Relaxed structures: ZrPd6Ga

In ZrPd6Ga, one Pd atom in 24 (next to 2 Ga, 8 Pd and 2 Zr) was replaced by Cu, Ag or In. All runs used one cell of 32 atoms, in which the atoms and the lattice relaxed.

ZrPd6Ga (P4/mmm), relaxed in r2SCAN:
{"group": "P4/mmm", "cell": {"a": 3.967, "c": 7.801}, "sites": [["Ga", "1b", 0, 0, 0.5], ["Pd", "1c", 0.5, 0.5, 0], ["Pd", "1d", 0.5, 0.5, 0.5], ["Pd", "4i", 0, 0.5, 0.256], ["Zr", "1a", 0, 0, 0]]}

ZrPd6Ga (P4/mmm), relaxed in PBEsol:
{"group": "P4/mmm", "cell": {"a": 3.94, "c": 7.739}, "sites": [["Ga", "1b", 0, 0, 0.5], ["Pd", "1c", 0.5, 0.5, 0], ["Pd", "1d", 0.5, 0.5, 0.5], ["Pd", "4i", 0, 0.5, 0.2558], ["Zr", "1a", 0, 0, 0]]}

Cu substituting for Pd (next to 2 Ga, 8 Pd and 2 Zr) in ZrPd6Ga (P4/mmm), 1 in 24, relaxed in r2SCAN:
32
Lattice="0 7.9525 0 -7.8612 0 0 3.9306 3.9763 7.809" pbc="T T T"
Zr -3.931 0.013 0.026
Pd -5.941 1.988 0.03
Pd -1.92 1.988 0.03
Zr -3.931 3.963 0.026
Pd -5.905 5.964 0.002
Pd -1.956 5.964 0.002
Cu 0 1.988 1.956
Pd -5.948 3.958 1.997
Pd -1.913 3.958 1.997
Pd -3.931 5.964 2.005
Pd 0 5.964 1.978
Pd -5.948 7.971 1.997
Pd -1.913 7.971 1.997
Pd -3.931 1.988 2.073
Pd -1.81 1.988 3.874
Pd 1.81 1.988 3.874
Ga -3.931 3.997 3.899
Ga 0 3.996 3.927
Pd -1.943 5.964 3.901
Pd 1.943 5.964 3.901
Ga -3.931 7.931 3.899
Ga 0 7.932 3.927
Pd -3.931 9.941 5.712
Pd -1.958 3.977 5.805
Pd 1.958 3.977 5.805
Pd -3.931 5.964 5.801
Pd -1.958 7.952 5.805
Pd 1.958 7.952 5.805
Pd 0 5.964 5.862
Pd 0 9.941 5.892
Zr -3.931 7.986 7.761
Zr -3.931 11.895 7.761

Cu substituting for Pd (next to 2 Ga, 8 Pd and 2 Zr) in ZrPd6Ga (P4/mmm), 1 in 24, relaxed in PBEsol:
32
Lattice="0 7.8893 0 -7.814 0 0 3.907 3.9447 7.7545" pbc="T T T"
Pd -5.901 1.972 0.027
Pd -1.913 1.972 0.027
Zr -3.907 3.934 0.023
Pd -5.867 5.917 0.002
Pd -1.947 5.917 0.002
Zr -3.907 7.9 0.023
Cu 0 1.972 1.948
Pd -3.907 1.972 2.042
Pd -5.908 3.928 1.981
Pd -1.906 3.928 1.981
Pd -3.907 5.917 1.986
Pd 0 5.917 1.966
Pd -5.908 7.906 1.981
Pd -1.906 7.906 1.981
Pd -1.822 1.972 3.849
Pd 1.822 1.972 3.849
Ga -3.907 3.958 3.87
Ga 0 3.964 3.898
Pd -1.938 5.917 3.873
Pd 1.938 5.917 3.873
Ga -3.907 7.876 3.87
Ga 0 7.87 3.898
Pd -3.907 9.862 5.693
Pd -1.948 3.946 5.767
Pd 1.948 3.946 5.767
Pd -3.907 5.917 5.767
Pd 0 5.917 5.814
Pd -1.948 7.888 5.767
Pd 1.948 7.888 5.767
Pd 0 9.862 5.838
Zr -3.907 7.918 7.715
Zr -3.907 11.805 7.715

Ag substituting for Pd (next to 2 Ga, 8 Pd and 2 Zr) in ZrPd6Ga (P4/mmm), 1 in 24, relaxed in r2SCAN:
32
Lattice="0 7.9709 0 -7.8945 0 0 3.9472 3.9855 7.8398" pbc="T T T"
Zr -3.947 3.987 0.003
Zr -3.947 7.97 0.003
Pd -3.947 1.993 1.965
Pd -5.934 3.991 2.002
Pd -1.961 3.991 2.002
Pd -3.947 5.978 2.01
Pd 0 5.978 1.977
Pd -5.934 7.966 2.002
Pd -1.961 7.966 2.002
Ag 0 1.993 2.071
Ga -3.947 3.984 3.908
Pd -1.96 5.978 3.918
Pd 1.96 5.978 3.918
Ga -3.947 7.973 3.908
Pd -5.872 9.964 3.922
Pd -2.023 9.964 3.922
Ga 0 4.068 3.984
Ga 0 7.888 3.984
Pd -1.973 3.988 5.831
Pd 1.973 3.988 5.831
Pd -3.947 5.978 5.826
Pd -1.973 7.969 5.831
Pd 1.973 7.969 5.831
Pd 0 9.964 5.798
Pd 0 5.978 5.875
Pd -3.947 9.964 5.86
Pd -2.006 5.978 7.839
Pd 2.006 5.978 7.839
Zr -3.947 8.013 7.795
Pd -1.954 9.964 7.833
Pd 1.954 9.964 7.833
Zr -3.947 11.915 7.795

Ag substituting for Pd (next to 2 Ga, 8 Pd and 2 Zr) in ZrPd6Ga (P4/mmm), 1 in 24, relaxed in PBEsol:
32
Lattice="0 7.907 0 -7.8493 0 0 3.9246 3.9535 7.7787" pbc="T T T"
Zr -3.925 3.954 0.003
Zr -3.925 7.907 0.003
Pd -3.925 1.977 1.961
Ag 0 1.977 2.038
Pd -5.898 3.959 1.986
Pd -1.951 3.959 1.986
Pd -3.925 5.93 1.988
Pd 0 5.93 1.968
Pd -5.898 7.902 1.986
Pd -1.951 7.902 1.986
Ga -3.925 3.955 3.878
Ga 0 4.021 3.943
Pd -1.955 5.93 3.888
Pd 1.955 5.93 3.888
Ga 0 7.839 3.943
Ga -3.925 7.906 3.878
Pd -5.855 9.884 3.892
Pd -1.995 9.884 3.892
Pd -1.962 3.955 5.788
Pd 1.962 3.955 5.788
Pd -3.925 5.93 5.788
Pd 0 5.93 5.822
Pd -1.962 7.905 5.788
Pd 1.962 7.905 5.788
Pd -3.925 9.884 5.806
Pd 0 9.884 5.767
Zr -3.925 7.946 7.738
Zr -3.925 11.821 7.738
Pd -1.986 5.93 7.777
Pd 1.986 5.93 7.777
Pd -1.948 9.884 7.773
Pd 1.948 9.884 7.773

In substituting for Pd (next to 2 Ga, 8 Pd and 2 Zr) in ZrPd6Ga (P4/mmm), 1 in 24, relaxed in r2SCAN:
32
Lattice="0 8.0104 0 -7.846 0 0 3.923 4.0052 7.9043" pbc="T T T"
Pd -5.945 2.003 0.006
Pd -1.901 2.003 0.006
Zr -3.923 4.005 0.012
Zr -3.923 8.01 0.012
Pd -3.923 2.003 1.991
Pd -5.922 4.016 2.009
Pd -1.924 4.016 2.009
Pd -3.923 6.008 2.016
Pd 0 6.008 1.966
Pd -5.922 7.999 2.009
Pd -1.924 7.999 2.009
In 0 2.003 2.097
Pd -1.96 2.003 3.949
Pd 1.96 2.003 3.949
Ga -3.923 4.016 3.928
Pd -1.945 6.008 3.95
Pd 1.945 6.008 3.95
Ga -3.923 8 3.928
Ga 0 4.178 4.09
Ga 0 7.838 4.09
Pd -1.958 4.009 5.882
Pd 1.958 4.009 5.882
Pd -3.923 6.008 5.879
Pd -1.958 8.007 5.882
Pd 1.958 8.007 5.882
Pd -3.923 10.013 5.857
Pd 0 10.013 5.885
Pd 0 6.008 5.98
Zr -3.923 8.112 7.79
Zr -3.923 11.914 7.79
Pd -1.937 10.013 7.893
Pd 1.937 10.013 7.893

In substituting for Pd (next to 2 Ga, 8 Pd and 2 Zr) in ZrPd6Ga (P4/mmm), 1 in 24, relaxed in PBEsol:
32
Lattice="0 7.9468 0 -7.7897 0 0 3.8948 3.9734 7.8567" pbc="T T T"
Pd -5.893 1.987 0.003
Pd -1.897 1.987 0.003
Zr -3.895 3.973 0.01
Zr -3.895 7.947 0.01
Pd -3.895 1.987 1.983
Pd -5.875 3.986 1.996
Pd -1.914 3.986 1.996
Pd -3.895 5.96 1.995
Pd 0 5.96 1.961
Pd -5.875 7.934 1.996
Pd -1.914 7.934 1.996
In 0 1.987 2.07
Pd -1.938 1.987 3.927
Pd 1.938 1.987 3.927
Ga -3.895 3.983 3.907
Pd -1.941 5.96 3.927
Pd 1.941 5.96 3.927
Ga -3.895 7.937 3.907
Ga 0 4.135 4.058
Ga 0 7.786 4.058
Pd -1.944 3.977 5.849
Pd 1.944 3.977 5.849
Pd -1.944 7.944 5.849
Pd 1.944 7.944 5.849
Pd -3.895 9.933 5.824
Pd -3.895 5.96 5.854
Pd 0 5.96 5.937
Pd 0 9.933 5.855
Zr -3.895 8.046 7.749
Zr -3.895 11.821 7.749
Pd -1.927 9.933 7.845
Pd 1.927 9.933 7.845
